Relaxed structures: PrNiZn

The amount of Pd in PrNiZn was varied, by putting it in place of one Ni atom (next to 6 Pr and 3 Zn) in cells of 27 and 18 atoms. In each cell the atoms and the lattice relaxed.

PrNiZn (P-62m), spin-polarized, relaxed in PBEsol:
{"group": "P-62m", "cell": {"a": 6.728, "c": 3.974}, "sites": [["Ni", "1a", 0, 0, 0], ["Ni", "2d", "1/3", "2/3", 0.5], ["Pr", "3f", 0, 0.4221, 0], ["Zn", "3g", 0, 0.7692, 0.5]]}

PrNiZn (P-62m), spin-polarized, relaxed in HSE06 (doubtful: it relaxed to a cell whose proportions differ from the given one's by over 8%):
{"group": "P-62m", "cell": {"a": 7.186, "c": 3.869}, "sites": [["Ni", "1a", 0, 0, 0], ["Ni", "2d", "1/3", "2/3", 0.5], ["Pr", "3f", 0, 0.4151, 0], ["Zn", "3g", 0, 0.7693, 0.5]]}

PrNiZn (P-62m), spin-polarized, relaxed in HSE12s (doubtful: it relaxed to a cell whose proportions differ from the given one's by over 8%):
{"group": "P-62m", "cell": {"a": 7.22, "c": 3.872}, "sites": [["Ni", "1a", 0, 0, 0], ["Ni", "2d", "1/3", "2/3", 0.5], ["Pr", "3f", 0, 0.4152, 0], ["Zn", "3g", 0, 0.7701, 0.5]]}

Pd substituting for Ni (next to 6 Pr and 3 Zn) in PrNiZn (P-62m), 16.7% Pd, spin-polarized, relaxed in PBEsol:
{"group": "P-6", "cell": {"a": 6.789, "c": 7.988}, "sites": [["Ni", "1b", 0, 0, 0.5], ["Ni", "1c", "1/3", "2/3", 0], ["Ni", "1d", "1/3", "2/3", 0.5], ["Ni", "2i", "2/3", "1/3", 0.2507], ["Pd", "1a", 0, 0, 0], ["Pr", "6l", 0.0896, 0.3401, 0.2553], ["Zn", "3j", 0.4423, 0.3412, 0], ["Zn", "3k", 0.4343, 0.33, 0.5]]}
